Relaxed structures: WSeTe

In WSeTe, one W atom in 12 (site 1 of 4) was replaced by Sc, V or Nb. All runs used one cell of 36 atoms, in which the atoms and the lattice relaxed.

WSeTe (P3m1), relaxed in PBE+D3(BJ) (GPAW):
{"group": "P3m1", "cell": {"a": 3.38, "c": 26.503}, "sites": [["Se", "1b", "1/3", "2/3", 0.0593], ["Se", "1b", "1/3", "2/3", 0.5599], ["Se", "1b", "1/3", "2/3", 0.6843], ["Se", "1c", "2/3", "1/3", 0.4465], ["Te", "1b", "1/3", "2/3", 0.192], ["Te", "1c", "2/3", "1/3", 0.3139], ["Te", "1c", "2/3", "1/3", 0.8015], ["Te", "1c", "2/3", "1/3", 0.9426], ["W", "1b", "1/3", "2/3", 0.3848], ["W", "1b", "1/3", "2/3", 0.872], ["W", "1c", "2/3", "1/3", 0.1211], ["W", "1c", "2/3", "1/3", 0.6221]]}

Sc substituting for W (site 1 of 4) in WSeTe (P3m1), 1 in 12, spin-polarized, relaxed in PBE+D3(BJ) (GPAW):
{"group": "P31m", "cell": {"a": 5.931, "c": 26.217}, "sites": [["Sc", "1a", 0, 0, 0.3776], ["Se", "1a", 0, 0, 0.5523], ["Se", "2b", "1/3", "2/3", 0.5525], ["Se", "3c", 0, 0.6463, 0.4401], ["Se", "3c", 0, 0.6476, 0.3144], ["Se", "3c", 0, 0.6667, 0.9411], ["Te", "1a", 0, 0, 0.0587], ["Te", "1a", 0, 0, 0.2001], ["Te", "1a", 0, 0, 0.6851], ["Te", "2b", "1/3", "2/3", 0.0587], ["Te", "2b", "1/3", "2/3", 0.1999], ["Te", "2b", "1/3", "2/3", 0.6851], ["Te", "3c", 0, 0.6667, 0.8083], ["W", "1a", 0, 0, 0.8794], ["W", "2b", "1/3", "2/3", 0.3771], ["W", "2b", "1/3", "2/3", 0.8793], ["W", "3c", 0, 0.6666, 0.1293], ["W", "3c", 0, 0.6667, 0.6141]]}

V substituting for W (site 1 of 4) in WSeTe (P3m1), 1 in 12, spin-polarized, relaxed in PBE+D3(BJ) (GPAW):
{"group": "P31m", "cell": {"a": 5.865, "c": 26.289}, "sites": [["Se", "1a", 0, 0, 0.5516], ["Se", "2b", "1/3", "2/3", 0.5514], ["Se", "3c", 0, 0.6667, 0.9413], ["Se", "3c", 0, 0.672, 0.3163], ["Se", "3c", 0, 0.6721, 0.4386], ["Te", "1a", 0, 0, 0.0589], ["Te", "1a", 0, 0, 0.2007], ["Te", "1a", 0, 0, 0.6849], ["Te", "2b", "1/3", "2/3", 0.0587], ["Te", "2b", "1/3", "2/3", 0.2011], ["Te", "2b", "1/3", "2/3", 0.685], ["Te", "3c", 0, 0.6667, 0.8078], ["V", "1a", 0, 0, 0.3773], ["W", "1a", 0, 0, 0.8792], ["W", "2b", "1/3", "2/3", 0.3773], ["W", "2b", "1/3", "2/3", 0.8792], ["W", "3c", 0, 0.666, 0.1299], ["W", "3c", 0, 0.6664, 0.6135]]}

Nb substituting for W (site 1 of 4) in WSeTe (P3m1), 1 in 12, relaxed in PBE+D3(BJ) (GPAW):
{"group": "P31m", "cell": {"a": 5.881, "c": 26.327}, "sites": [["Nb", "1a", 0, 0, 0.3773], ["Se", "1a", 0, 0, 0.5524], ["Se", "2b", "1/3", "2/3", 0.5524], ["Se", "3c", 0, 0.6605, 0.4399], ["Se", "3c", 0, 0.6611, 0.3148], ["Se", "3c", 0, 0.6667, 0.9411], ["Te", "1a", 0, 0, 0.0584], ["Te", "1a", 0, 0, 0.2001], ["Te", "1a", 0, 0, 0.6854], ["Te", "2b", "1/3", "2/3", 0.0584], ["Te", "2b", "1/3", "2/3", 0.2], ["Te", "2b", "1/3", "2/3", 0.6854], ["Te", "3c", 0, 0.6667, 0.808], ["W", "1a", 0, 0, 0.8792], ["W", "2b", "1/3", "2/3", 0.3772], ["W", "2b", "1/3", "2/3", 0.8792], ["W", "3c", 0, 0.6667, 0.6142], ["W", "3c", 0, 0.6669, 0.1292]]}
